Relaxed structures: C6H12N2PdS4

Hydrostatic pressure was applied to C6H12N2PdS4. The atoms and the lattice relaxed at each pressure.

C6H12N2PdS4 (P-1), relaxed in HSE06+D3 (VASP):
{"group": "P-1", "cell": {"a": 6.465, "b": 7.048, "c": 7.584, "alpha": 64.59, "beta": 66.95, "gamma": 85.01}, "sites": [["C", "2i", 0.1697, 0.7907, 0.578], ["C", "2i", 0.1917, 0.4216, 0.7868], ["C", "2i", 0.4882, 0.6825, 0.6844], ["H", "2i", 0.0183, 0.7288, 0.5831], ["H", "2i", 0.1241, 0.8969, 0.6555], ["H", "2i", 0.2852, 0.8763, 0.4125], ["H", "2i", 0.3905, 0.2376, 0.4798], ["H", "2i", 0.4413, 0.4543, 0.2294], ["H", "2i", 0.4547, 0.7898, 0.7599], ["N", "2i", 0.2796, 0.6195, 0.6868], ["Pd", "1a", 0, 0, 0], ["S", "2i", 0.0579, 0.6599, 0.1988], ["S", "2i", 0.3125, 0.2111, 0.9177]]}

C6H12N2PdS4 (P-1), relaxed in rVV10 (our DFT code):
{"group": "P-1", "cell": {"a": 6.37, "b": 7.075, "c": 7.39, "alpha": 64.86, "beta": 67.24, "gamma": 85.16}, "sites": [["C", "2i", 0.1643, 0.7999, 0.5742], ["C", "2i", 0.1937, 0.4283, 0.7829], ["C", "2i", 0.4961, 0.6931, 0.6765], ["H", "2i", 0.0104, 0.7377, 0.5783], ["H", "2i", 0.1174, 0.9014, 0.6605], ["H", "2i", 0.2801, 0.8899, 0.4045], ["H", "2i", 0.3863, 0.2189, 0.4931], ["H", "2i", 0.4252, 0.4435, 0.2437], ["H", "2i", 0.4595, 0.7934, 0.7631], ["N", "2i", 0.282, 0.6276, 0.68], ["Pd", "1a", 0, 0, 0], ["S", "2i", 0.0659, 0.6547, 0.1977], ["S", "2i", 0.3236, 0.2163, 0.913]]}

C6H12N2PdS4 (P-1), relaxed in r2SCAN+D3(BJ) (our DFT code):
{"group": "P-1", "cell": {"a": 6.361, "b": 6.901, "c": 7.453, "alpha": 65.79, "beta": 66.52, "gamma": 84.48}, "sites": [["C", "2i", 0.1555, 0.8007, 0.5787], ["C", "2i", 0.1882, 0.4283, 0.7839], ["C", "2i", 0.4854, 0.6973, 0.678], ["H", "2i", 0.0022, 0.263, 0.4077], ["H", "2i", 0.1151, 0.9121, 0.6561], ["H", "2i", 0.2676, 0.882, 0.4097], ["H", "2i", 0.3919, 0.2289, 0.4884], ["H", "2i", 0.4424, 0.4377, 0.2321], ["H", "2i", 0.4483, 0.813, 0.7497], ["N", "2i", 0.2731, 0.6292, 0.6837], ["Pd", "1a", 0, 0, 0], ["S", "2i", 0.0671, 0.6577, 0.198], ["S", "2i", 0.3183, 0.2171, 0.912]]}

C6H12N2PdS4 (P-1), at 1.5 GPa, relaxed in HSE06+D3 (VASP):
{"group": "P-1", "cell": {"a": 6.196, "b": 6.87, "c": 7.3, "alpha": 65.29, "beta": 66.46, "gamma": 84.47}, "sites": [["C", "2i", 0.1592, 0.8025, 0.5747], ["C", "2i", 0.1924, 0.4287, 0.7833], ["C", "2i", 0.4933, 0.6979, 0.6814], ["H", "2i", 0.0035, 0.2618, 0.4098], ["H", "2i", 0.1185, 0.9155, 0.6513], ["H", "2i", 0.2737, 0.8839, 0.4011], ["H", "2i", 0.3752, 0.2322, 0.4873], ["H", "2i", 0.4379, 0.4377, 0.2198], ["H", "2i", 0.4553, 0.8176, 0.7494], ["N", "2i", 0.2783, 0.6307, 0.6836], ["Pd", "1a", 0, 0, 0], ["S", "2i", 0.0653, 0.6565, 0.2029], ["S", "2i", 0.3231, 0.2162, 0.915]]}

C6H12N2PdS4 (P-1), at 1.5 GPa, relaxed in rVV10 (our DFT code):
{"group": "P-1", "cell": {"a": 6.173, "b": 6.934, "c": 7.186, "alpha": 65.38, "beta": 66.38, "gamma": 84.51}, "sites": [["C", "2i", 0.1572, 0.8088, 0.5702], ["C", "2i", 0.1939, 0.4336, 0.7807], ["C", "2i", 0.4982, 0.7054, 0.6756], ["H", "2i", 0.0058, 0.2556, 0.4161], ["H", "2i", 0.1139, 0.9175, 0.6541], ["H", "2i", 0.2733, 0.8939, 0.3931], ["H", "2i", 0.3723, 0.2178, 0.498], ["H", "2i", 0.4274, 0.4303, 0.2295], ["H", "2i", 0.4559, 0.8194, 0.7526], ["N", "2i", 0.2807, 0.6363, 0.6779], ["Pd", "1a", 0, 0, 0], ["S", "2i", 0.0702, 0.6521, 0.2025], ["S", "2i", 0.33, 0.2204, 0.9136]]}

C6H12N2PdS4 (P-1), at 1.5 GPa, relaxed in r2SCAN+D3(BJ) (our DFT code):
{"group": "P-1", "cell": {"a": 6.153, "b": 6.796, "c": 7.19, "alpha": 66.02, "beta": 65.98, "gamma": 84.11}, "sites": [["C", "2i", 0.1521, 0.8089, 0.5742], ["C", "2i", 0.1905, 0.4329, 0.782], ["C", "2i", 0.4913, 0.7068, 0.6787], ["H", "2i", 0.0137, 0.256, 0.4055], ["H", "2i", 0.1139, 0.9244, 0.6519], ["H", "2i", 0.2653, 0.888, 0.3976], ["H", "2i", 0.374, 0.2291, 0.4918], ["H", "2i", 0.442, 0.4269, 0.2169], ["H", "2i", 0.45, 0.8328, 0.7428], ["N", "2i", 0.2751, 0.6367, 0.6816], ["Pd", "1a", 0, 0, 0], ["S", "2i", 0.0704, 0.6545, 0.2027], ["S", "2i", 0.3261, 0.2197, 0.9135]]}

C6H12N2PdS4 (P-1), at 3 GPa, relaxed in HSE06+D3 (VASP):
{"group": "P-1", "cell": {"a": 6.055, "b": 6.803, "c": 7.108, "alpha": 65.38, "beta": 66.02, "gamma": 84.28}, "sites": [["C", "2i", 0.1549, 0.8081, 0.572], ["C", "2i", 0.1937, 0.4319, 0.7811], ["C", "2i", 0.4972, 0.7054, 0.6794], ["H", "2i", 0.0131, 0.2578, 0.4075], ["H", "2i", 0.115, 0.9224, 0.6508], ["H", "2i", 0.2699, 0.8901, 0.3924], ["H", "2i", 0.3652, 0.227, 0.4934], ["H", "2i", 0.4348, 0.43, 0.2156], ["H", "2i", 0.4556, 0.8287, 0.7463], ["N", "2i", 0.2792, 0.6361, 0.6808], ["Pd", "1a", 0, 0, 0], ["S", "2i", 0.0688, 0.6544, 0.205], ["S", "2i", 0.3293, 0.2184, 0.9139]]}

C6H12N2PdS4 (P-1), at 3 GPa, relaxed in rVV10 (our DFT code):
{"group": "P-1", "cell": {"a": 6.056, "b": 6.861, "c": 7.035, "alpha": 65.58, "beta": 65.95, "gamma": 84.25}, "sites": [["C", "2i", 0.1535, 0.8134, 0.5682], ["C", "2i", 0.195, 0.4363, 0.7792], ["C", "2i", 0.4996, 0.2881, 0.3246], ["H", "2i", 0.0153, 0.2522, 0.4117], ["H", "2i", 0.1128, 0.9251, 0.6519], ["H", "2i", 0.2691, 0.8968, 0.386], ["H", "2i", 0.3624, 0.2174, 0.5008], ["H", "2i", 0.4287, 0.4228, 0.2204], ["H", "2i", 0.455, 0.8327, 0.7472], ["N", "2i", 0.2811, 0.6408, 0.6762], ["Pd", "1a", 0, 0, 0], ["S", "2i", 0.0726, 0.6505, 0.2051], ["S", "2i", 0.3347, 0.2222, 0.9136]]}

C6H12N2PdS4 (P-1), at 3 GPa, relaxed in r2SCAN+D3(BJ) (our DFT code):
{"group": "P-1", "cell": {"a": 6.038, "b": 6.73, "c": 7.011, "alpha": 66.17, "beta": 65.82, "gamma": 84.06}, "sites": [["C", "2i", 0.1496, 0.8136, 0.5717], ["C", "2i", 0.1926, 0.4354, 0.7798], ["C", "2i", 0.4958, 0.7125, 0.6767], ["H", "2i", 0.0205, 0.2525, 0.4041], ["H", "2i", 0.1123, 0.9295, 0.6523], ["H", "2i", 0.2622, 0.894, 0.3901], ["H", "2i", 0.3654, 0.2236, 0.4972], ["H", "2i", 0.4373, 0.4213, 0.2151], ["H", "2i", 0.4513, 0.8401, 0.7419], ["N", "2i", 0.2775, 0.6409, 0.678], ["Pd", "1a", 0, 0, 0], ["S", "2i", 0.073, 0.6523, 0.2043], ["S", "2i", 0.3319, 0.2208, 0.9126]]}

C6H12N2PdS4 (P-1), at 4.5 GPa, relaxed in HSE06+D3 (VASP):
{"group": "P-1", "cell": {"a": 5.956, "b": 6.736, "c": 6.961, "alpha": 65.67, "beta": 65.78, "gamma": 84.16}, "sites": [["C", "2i", 0.1517, 0.8116, 0.5707], ["C", "2i", 0.1947, 0.434, 0.7798], ["C", "2i", 0.4999, 0.2895, 0.322], ["H", "2i", 0.0204, 0.2555, 0.4049], ["H", "2i", 0.1127, 0.9272, 0.6512], ["H", "2i", 0.2661, 0.8938, 0.387], ["H", "2i", 0.3581, 0.2241, 0.4975], ["H", "2i", 0.4326, 0.4245, 0.2123], ["H", "2i", 0.4561, 0.8374, 0.7436], ["N", "2i", 0.2802, 0.6396, 0.6785], ["Pd", "1a", 0, 0, 0], ["S", "2i", 0.0715, 0.653, 0.2062], ["S", "2i", 0.3336, 0.2197, 0.9134]]}

C6H12N2PdS4 (P-1), at 4.5 GPa, relaxed in rVV10 (our DFT code):
{"group": "P-1", "cell": {"a": 5.974, "b": 6.813, "c": 6.912, "alpha": 65.67, "beta": 65.71, "gamma": 84.15}, "sites": [["C", "2i", 0.1512, 0.8164, 0.5667], ["C", "2i", 0.196, 0.4379, 0.778], ["C", "2i", 0.4971, 0.284, 0.3255], ["H", "2i", 0.0213, 0.2501, 0.4091], ["H", "2i", 0.112, 0.9292, 0.6515], ["H", "2i", 0.2661, 0.8999, 0.3804], ["H", "2i", 0.3556, 0.2158, 0.5041], ["H", "2i", 0.4278, 0.4184, 0.2163], ["H", "2i", 0.4554, 0.84, 0.7444], ["N", "2i", 0.2822, 0.6438, 0.6742], ["Pd", "1a", 0, 0, 0], ["S", "2i", 0.0744, 0.6492, 0.2064], ["S", "2i", 0.338, 0.2231, 0.9139]]}

C6H12N2PdS4 (P-1), at 4.5 GPa, relaxed in r2SCAN+D3(BJ) (our DFT code):
{"group": "P-1", "cell": {"a": 5.955, "b": 6.682, "c": 6.879, "alpha": 66.29, "beta": 65.66, "gamma": 84.0}, "sites": [["C", "2i", 0.1481, 0.8167, 0.5695], ["C", "2i", 0.1939, 0.437, 0.7785], ["C", "2i", 0.4991, 0.7165, 0.6752], ["H", "2i", 0.0251, 0.2503, 0.4034], ["H", "2i", 0.1113, 0.9329, 0.6523], ["H", "2i", 0.2602, 0.898, 0.3841], ["H", "2i", 0.3579, 0.2216, 0.5012], ["H", "2i", 0.4352, 0.4171, 0.2118], ["H", "2i", 0.4526, 0.8467, 0.7394], ["N", "2i", 0.2795, 0.6437, 0.6751], ["Pd", "1a", 0, 0, 0], ["S", "2i", 0.075, 0.6508, 0.2053], ["S", "2i", 0.3355, 0.2216, 0.9129]]}

C6H12N2PdS4 (P-1), at 6 GPa, relaxed in HSE06+D3 (VASP):
{"group": "P-1", "cell": {"a": 5.878, "b": 6.689, "c": 6.85, "alpha": 65.76, "beta": 65.53, "gamma": 84.03}, "sites": [["C", "2i", 0.1496, 0.8147, 0.5687], ["C", "2i", 0.1958, 0.4357, 0.7784], ["C", "2i", 0.4975, 0.2854, 0.3233], ["H", "2i", 0.0252, 0.2536, 0.4044], ["H", "2i", 0.1105, 0.9308, 0.6508], ["H", "2i", 0.2643, 0.8972, 0.3815], ["H", "2i", 0.3516, 0.2214, 0.5011], ["H", "2i", 0.4309, 0.4203, 0.2098], ["H", "2i", 0.4561, 0.8434, 0.7419], ["N", "2i", 0.2814, 0.6425, 0.6762], ["Pd", "1a", 0, 0, 0], ["S", "2i", 0.0737, 0.6516, 0.207], ["S", "2i", 0.3373, 0.2205, 0.9131]]}

C6H12N2PdS4 (P-1), at 6 GPa, relaxed in rVV10 (our DFT code):
{"group": "P-1", "cell": {"a": 5.91, "b": 6.768, "c": 6.818, "alpha": 65.79, "beta": 65.42, "gamma": 84.0}, "sites": [["C", "2i", 0.1497, 0.8186, 0.5652], ["C", "2i", 0.1969, 0.439, 0.7771], ["C", "2i", 0.4952, 0.2809, 0.3264], ["H", "2i", 0.0253, 0.2487, 0.4078], ["H", "2i", 0.1108, 0.9321, 0.6514], ["H", "2i", 0.2647, 0.9025, 0.3759], ["H", "2i", 0.3495, 0.2148, 0.5068], ["H", "2i", 0.4276, 0.4149, 0.2128], ["H", "2i", 0.4553, 0.8459, 0.7418], ["N", "2i", 0.2834, 0.646, 0.6722], ["Pd", "1a", 0, 0, 0], ["S", "2i", 0.076, 0.6481, 0.2073], ["S", "2i", 0.3407, 0.2237, 0.9141]]}

C6H12N2PdS4 (P-1), at 6 GPa, relaxed in r2SCAN+D3(BJ) (our DFT code):
{"group": "P-1", "cell": {"a": 5.888, "b": 6.645, "c": 6.78, "alpha": 66.34, "beta": 65.35, "gamma": 83.86}, "sites": [["C", "2i", 0.1468, 0.819, 0.5679], ["C", "2i", 0.1949, 0.4382, 0.7775], ["C", "2i", 0.4986, 0.2807, 0.3256], ["H", "2i", 0.0293, 0.2487, 0.4016], ["H", "2i", 0.1108, 0.9359, 0.6518], ["H", "2i", 0.2589, 0.9004, 0.3792], ["H", "2i", 0.3518, 0.2201, 0.504], ["H", "2i", 0.4342, 0.4141, 0.209], ["H", "2i", 0.453, 0.8514, 0.7379], ["N", "2i", 0.2808, 0.6459, 0.6732], ["Pd", "1a", 0, 0, 0], ["S", "2i", 0.0766, 0.6496, 0.2062], ["S", "2i", 0.3381, 0.2222, 0.9134]]}
